Relaxed structures: Hf3ZrN4

In Hf3ZrN4, every Hf atom was replaced by Ti, V or In. Each began in the structure of Hf3ZrN4, and the atoms and the lattice relaxed within its symmetry.

ZrV3N4 (Pm-3m), held on the lattice of Hf3ZrN4, spin-polarized, relaxed in PBEsol:
{"group": "Pm-3m", "cell": {"a": 4.514}, "sites": [["N", "1b", 0.5, 0.5, 0.5], ["N", "3d", 0, 0, 0.5], ["V", "3c", 0, 0.5, 0.5], ["Zr", "1a", 0, 0, 0]]}
